Relaxed structures: Cu2Ni3Sn2

Films of Cu2Ni3Sn2 with (010) faces were cut to different thicknesses. Each has the bulk's composition, and bare surfaces. Indices refer to the conventional cell of the ordered crystal (Cm). The in-plane lattice was held at the bulk's, and all atoms relaxed.

Cu2Ni3Sn2 (Cm), relaxed in PBEsol:
{"group": "Cm", "cell": {"a": 11.678, "b": 3.883, "c": 4.921, "beta": 111.4}, "sites": [["Cu", "2a", 0.1749, 0, 0.7985], ["Cu", "2a", 0.4294, 0, 0.6848], ["Ni", "2a", 0.0019, 0, 0.9921], ["Ni", "2a", 0.2146, 0, 0.334], ["Ni", "2a", 0.2924, 0.5, 0.6607], ["Sn", "2a", 0.0644, 0.5, 0.3483], ["Sn", "2a", 0.3224, 0.5, 0.1817]]}

The (010) surface of Cu2Ni3Sn2 (Cm), 3.9 Å film, relaxed in r2SCAN:
14
Lattice="10.9907 0.0452 0 -0.3023 4.916 0 0 0 14.9468" pbc="T T F"
Sn 10.265 1.215 6.186
Sn 6.954 4.35 6.228
Ni 7.599 1.908 6.414
Ni 5.275 2.545 6.616
Cu 0.528 3.431 6.799
Ni 2.979 3.078 6.89
Cu 3.81 0.837 7.428
Cu 9.154 3.318 7.519
Ni 8.625 0.642 8.057
Cu 6.175 0.996 8.148
Ni 10.921 0.109 8.331
Ni 1.952 4.343 8.533
Sn 1.609 1.87 8.719
Sn 4.619 3.65 8.76

The (010) surface of Cu2Ni3Sn2 (Cm), 3.9 Å film, relaxed in PBEsol:
14
Lattice="10.8956 0.0248 0 -0.3088 4.9107 0 0 0 14.9468" pbc="T T F"
Sn 10.18 1.193 6.235
Sn 6.91 4.336 6.26
Ni 7.546 1.898 6.428
Ni 5.226 2.528 6.564
Ni 2.939 3.073 6.845
Cu 0.491 3.452 6.807
Cu 3.762 0.794 7.307
Cu 9.056 3.262 7.64
Ni 8.541 0.63 8.102
Cu 6.093 1.009 8.14
Ni 10.828 0.085 8.383
Ni 1.943 4.341 8.518
Sn 1.617 1.868 8.687
Sn 4.577 3.636 8.712

The (010) surface of Cu2Ni3Sn2 (Cm), 5.8 Å film, relaxed in r2SCAN:
21
Lattice="10.9907 0.0452 0 -0.3023 4.916 0 0 0 16.8936" pbc="T T F"
Sn 6.544 4.853 6.259
Sn 9.828 1.159 6.417
Ni 5.513 2.41 6.387
Ni 3.044 2.99 6.637
Cu 0.516 3.484 6.733
Cu 3.913 0.674 7.035
Ni 7.751 2.509 7.26
Ni 10.896 0.113 8.447
Cu 6.04 1.146 8.447
Sn 1.74 1.754 8.447
Cu 9.833 2.812 8.447
Sn 4.678 3.526 8.447
Ni 2.044 4.289 8.447
Ni 8.123 4.774 8.447
Ni 7.751 2.509 9.633
Cu 3.913 0.674 9.858
Cu 0.516 3.484 10.161
Ni 3.044 2.99 10.257
Sn 9.828 1.159 10.477
Ni 5.513 2.41 10.507
Sn 6.544 4.853 10.635

The (010) surface of Cu2Ni3Sn2 (Cm), 5.8 Å film, relaxed in PBEsol:
21
Lattice="10.8956 0.0248 0 -0.3088 4.9107 0 0 0 16.8936" pbc="T T F"
Sn 6.46 4.852 6.248
Sn 9.74 1.128 6.424
Ni 5.458 2.397 6.375
Ni 3.024 2.993 6.64
Cu 0.504 3.476 6.727
Cu 3.876 0.661 7.032
Ni 7.681 2.507 7.257
Ni 10.799 0.079 8.447
Cu 5.99 1.141 8.447
Sn 1.726 1.747 8.447
Cu 9.754 2.774 8.447
Sn 4.658 3.515 8.447
Ni 2.017 4.275 8.447
Ni 8.026 4.73 8.447
Ni 7.681 2.507 9.636
Cu 3.876 0.661 9.861
Cu 0.504 3.476 10.167
Ni 3.024 2.993 10.254
Sn 9.74 1.128 10.47
Ni 5.458 2.397 10.518
Sn 6.46 4.852 10.646

The (010) surface of Cu2Ni3Sn2 (Cm), 9.7 Å film, relaxed in r2SCAN:
35
Lattice="10.9907 0.0452 0 -0.3023 4.916 0 0 0 20.7873" pbc="T T F"
Sn 10.202 1.226 6.356
Sn 7.108 4.361 6.391
Ni 5.374 2.553 6.495
Ni 7.703 1.913 6.598
Ni 2.989 3.118 6.645
Cu 0.366 3.566 6.768
Cu 3.832 0.822 7.085
Cu 9.056 3.108 8.27
Ni 8.56 0.589 8.406
Cu 6.122 1.187 8.357
Sn 1.717 1.86 8.424
Ni 10.935 0.1 8.532
Sn 4.567 3.767 8.508
Ni 1.988 4.37 8.469
Cu 3.468 0.636 10.394
Ni 7.521 1.565 10.394
Sn 10.06 1.569 10.394
Ni 5.331 2.336 10.394
Ni 2.937 3.05 10.394
Cu 0.558 3.705 10.394
Sn 7.428 4.009 10.394
Ni 10.935 0.1 12.255
Sn 4.567 3.767 12.279
Ni 1.988 4.37 12.318
Ni 8.56 0.589 12.381
Cu 6.122 1.187 12.431
Sn 1.717 1.86 12.363
Cu 9.056 3.108 12.517
Cu 3.832 0.822 13.702
Cu 0.366 3.566 14.019
Ni 2.989 3.118 14.142
Ni 7.703 1.913 14.189
Ni 5.374 2.553 14.292
Sn 10.202 1.226 14.431
Sn 7.108 4.361 14.397

The (010) surface of Cu2Ni3Sn2 (Cm), 9.7 Å film, relaxed in PBEsol:
35
Lattice="10.8956 0.0248 0 -0.3088 4.9107 0 0 0 20.7873" pbc="T T F"
Sn 10.121 1.202 6.373
Sn 7.037 4.346 6.405
Ni 5.314 2.543 6.493
Ni 7.634 1.902 6.606
Ni 2.953 3.112 6.662
Cu 0.356 3.555 6.788
Cu 3.795 0.807 7.09
Cu 8.982 3.084 8.278
Ni 8.476 0.575 8.416
Cu 6.057 1.198 8.358
Sn 1.699 1.85 8.447
Ni 10.833 0.073 8.545
Sn 4.543 3.766 8.522
Ni 1.969 4.357 8.48
Cu 3.442 0.627 10.394
Ni 7.443 1.527 10.394
Sn 9.973 1.557 10.394
Ni 5.267 2.306 10.394
Ni 2.907 3.047 10.394
Cu 0.537 3.71 10.394
Sn 7.368 3.969 10.394
Ni 10.833 0.073 12.243
Sn 1.699 1.85 12.34
Sn 4.543 3.766 12.265
Ni 1.969 4.357 12.307
Ni 8.476 0.575 12.372
Cu 6.057 1.198 12.429
Cu 8.982 3.084 12.509
Cu 3.795 0.807 13.698
Cu 0.356 3.555 13.999
Ni 2.953 3.112 14.125
Ni 7.634 1.902 14.181
Ni 5.314 2.543 14.295
Sn 10.121 1.202 14.415
Sn 7.037 4.346 14.382
